Crystal record: Ga3BNSb3 (Amm2)

This crystal was built from Ga3AlNAs3 (Amm2; itself made from GaAs by substitution) by replacing Al by B, then replacing As by Sb.

PBEsol: plane-wave DFT (our DFT code), gave the structure
PET-OMAD-S: machine-learned potential, relaxed for itself
r2SCAN: meta-GGA DFT (our DFT code), relaxed for itself
vdW-DF2: plane-wave DFT (VASP), relaxed for itself

Computing times, on virtual CPUs of a shared AMD EPYC server
Method | k-points | One run
PBEsol (our DFT code) | 10×6×6 | 90 s on 1 CPU
vdW-DF2 (VASP) | 10×6×6 | not given
r2SCAN (our DFT code) | 10×6×6 | 93 s on 1 CPU
HSE06 (VASP) | 6×4×4 | not given
N12-SX (VASP) | 6×4×4 | not given
PET-OMAD-S | n/a | under 1 s on 1 CPU
One run is the wall time to compute the 8-atom cell from scratch, at fixed geometry with those k-points, plus any analysis of its bands, orbitals and charges, which differs between methods.

vdW-DF2 is the second nonlocal van der Waals functional, made for molecules. The density of states is a broadened average over interpolated bands, and can be 20% or more from the value at the Fermi level itself.

Property | PBEsol | PET-OMAD-S | r2SCAN | vdW-DF2
Formation energy (eV/atom) | 0.117 | 0.091 | 0.069 | 0.151
Volume per atom (Å³) | 20.90 | 20.79 | 21.18 | 24.04
Bulk modulus (GPa) | 73 | 71 | 74 | 47
Density of states at E_F (states/eV per atom) | 0.20 | n/a | 0.16 | 0.26
Shear modulus (GPa) | 37 | 37 | 43 | 27
Debye temperature from elasticity (K) | 299 | 298 | 325 | 261

It has no band gap in PBEsol. Local-orbital optB88-vdW in the program CP2K has no result, as it failed a test of convergence.

At 0 K, PBEsol finds no imaginary vibration at the zone centre. In PBEsol it is unstable against its elements.

data_Ga3BNSb3
_symmetry_space_group_name_H-M 'Amm2'
_symmetry_Int_Tables_number 38
_cell_length_a 3.772
_cell_length_b 7.856
_cell_length_c 11.287
_cell_angle_alpha 90
_cell_angle_beta 90
_cell_angle_gamma 90
loop_
_atom_site_label
_atom_site_fract_x
_atom_site_fract_y
_atom_site_fract_z
N1 0 0 0.6267
B1 0.5 0 0.9969
Ga1 0 0.2928 0.227
Ga2 0.5 0 0.5387
Sb1 0 0 0.1106
Sb2 0.5 0.2653 0.3866